Crystal record: Zr2WTiSe8 (P2/m)

The starting structure is that of ZrTiSe4 (P2/m), with half of the Ti replaced by W in one ordered arrangement.

Method
VASP relaxed the cell in rev-vdW-DF2, with PBE PAW potentials (Ti_sv, Se, Zr_sv, W_sv), a 450 eV cutoff, Gaussian smearing of 0.1 eV.

Computing times, on virtual CPUs of a shared server
Method | k-points | One run
rev-vdW-DF2 (VASP) | 6×5×6 | 3.2 min on 8 CPUs
One run is the wall time to compute the 12-atom cell from scratch, at fixed geometry with those k-points, plus any analysis of its bands, orbitals and charges, which differs between methods.

The density of states is a broadened average over interpolated bands, and can be 20% or more from the value at the Fermi level itself.

Structure
The crystal is monoclinic (P2/m). Its primitive cell in fractional coordinates:
a, b, c = 6.191, 7.154, 6.124 Å; α, β, γ = 90°, 89.92°, 90°
Ti 0 0 0
Se 0.321 0 0.2661
Se 0.1543 0.2519 0.7389
Se 0.8457 0.2519 0.2611
Se 0.679 0 0.7339
Se 0.3208 0.5 0.2721
Se 0.1543 0.7481 0.7389
Se 0.8457 0.7481 0.2611
Se 0.6792 0.5 0.7279
Zr 0.5 0.2522 0
Zr 0.5 0.7478 0
W 0 0.5 0

Properties
Method | Formation energy (eV/atom) | Volume per atom (Å³) | Density of states within 0.4 eV of E_F (states/eV per atom)
rev-vdW-DF2 | −1.003 | 22.60 | 0.48

It has no band gap in rev-vdW-DF2, and the states at the Fermi level are mainly W d and Se p.